Relaxed structures: AgGaS2

In AgGaS2, every S atom was replaced by O, Se or Te. Each began in the structure of AgGaS2, and the atoms and the lattice relaxed within its symmetry.

AgGaSe2 (I-42d), held on the lattice of AgGaS2, relaxed in PBE (VASP):
{"group": "I-42d", "cell": {"a": 5.772, "c": 10.618}, "sites": [["Ag", "4a", 0, 0, 0], ["Ga", "4b", 0, 0, 0.5], ["Se", "8d", 0.2255, 0.25, 0.625]]}
